Relaxed structures: Sn2Ge5Si

In Sn2Ge5Si, every Si atom was replaced by C or Pb. Each began in the structure of Sn2Ge5Si, and the atoms and the lattice relaxed within its symmetry.

Sn2Ge5Si (R3m), relaxed in r2SCAN (VASP):
{"group": "R3m", "cell": {"a": 4.162, "c": 40.726}, "sites": [["Ge", "3a", 0, 0, 0.0598], ["Ge", "3a", 0, 0, 0.3137], ["Ge", "3a", 0, 0, 0.501], ["Ge", "3a", 0, 0, 0.7454], ["Ge", "3a", 0, 0, 0.9993], ["Si", "3a", 0, 0, 0.2547], ["Sn", "3a", 0, 0, 0.5658], ["Sn", "3a", 0, 0, 0.8105]]}

Sn2Ge5Si (R3m), relaxed in LDA (CP2K):
{"group": "R3m", "cell": {"a": 4.095, "c": 40.06}, "sites": [["Ge", "3a", 0, 0, 0.0006], ["Ge", "3a", 0, 0, 0.2545], ["Ge", "3a", 0, 0, 0.4992], ["Ge", "3a", 0, 0, 0.6862], ["Ge", "3a", 0, 0, 0.9401], ["Si", "3a", 0, 0, 0.7455], ["Sn", "3a", 0, 0, 0.1894], ["Sn", "3a", 0, 0, 0.4344]]}

Sn2Ge5C (R3m), relaxed in PBEsol (VASP):
{"group": "R3m", "cell": {"a": 3.965, "c": 39.435}, "sites": [["C", "3a", 0, 0, 0.7444], ["Ge", "3a", 0, 0, 0.0053], ["Ge", "3a", 0, 0, 0.2552], ["Ge", "3a", 0, 0, 0.4933], ["Ge", "3a", 0, 0, 0.6937], ["Ge", "3a", 0, 0, 0.9433], ["Sn", "3a", 0, 0, 0.1885], ["Sn", "3a", 0, 0, 0.4264]]}

Sn2Ge5C (R3m), relaxed in LDA (CP2K):
{"group": "R3m", "cell": {"a": 3.91, "c": 38.754}, "sites": [["C", "3a", 0, 0, 0.2557], ["Ge", "3a", 0, 0, 0.0571], ["Ge", "3a", 0, 0, 0.3066], ["Ge", "3a", 0, 0, 0.5059], ["Ge", "3a", 0, 0, 0.7451], ["Ge", "3a", 0, 0, 0.9949], ["Sn", "3a", 0, 0, 0.5727], ["Sn", "3a", 0, 0, 0.812]]}

Sn2Ge5Pb (R3m), unstable to distortion according to a learned potential, relaxed in r2SCAN (VASP):
{"group": "R3m", "cell": {"a": 4.258, "c": 42.869}, "sites": [["Ge", "3a", 0, 0, 0.0039], ["Ge", "3a", 0, 0, 0.0617], ["Ge", "3a", 0, 0, 0.32], ["Ge", "3a", 0, 0, 0.4965], ["Ge", "3a", 0, 0, 0.7458], ["Pb", "3a", 0, 0, 0.2563], ["Sn", "3a", 0, 0, 0.5578], ["Sn", "3a", 0, 0, 0.808]]}

Sn2Ge5Pb (R3m), unstable to distortion according to a learned potential, relaxed in PBEsol (VASP):
{"group": "R3m", "cell": {"a": 4.239, "c": 42.896}, "sites": [["Ge", "3a", 0, 0, 0.004], ["Ge", "3a", 0, 0, 0.0618], ["Ge", "3a", 0, 0, 0.3203], ["Ge", "3a", 0, 0, 0.4963], ["Ge", "3a", 0, 0, 0.7457], ["Pb", "3a", 0, 0, 0.2566], ["Sn", "3a", 0, 0, 0.5575], ["Sn", "3a", 0, 0, 0.8077]]}

Sn2Ge5Pb (R3m), unstable to distortion according to a learned potential, relaxed in LDA (CP2K):
{"group": "R3m", "cell": {"a": 4.184, "c": 41.829}, "sites": [["Ge", "3a", 0, 0, 0.2542], ["Ge", "3a", 0, 0, 0.5031], ["Ge", "3a", 0, 0, 0.6806], ["Ge", "3a", 0, 0, 0.9383], ["Ge", "3a", 0, 0, 0.9966], ["Pb", "3a", 0, 0, 0.7443], ["Sn", "3a", 0, 0, 0.1916], ["Sn", "3a", 0, 0, 0.4412]]}
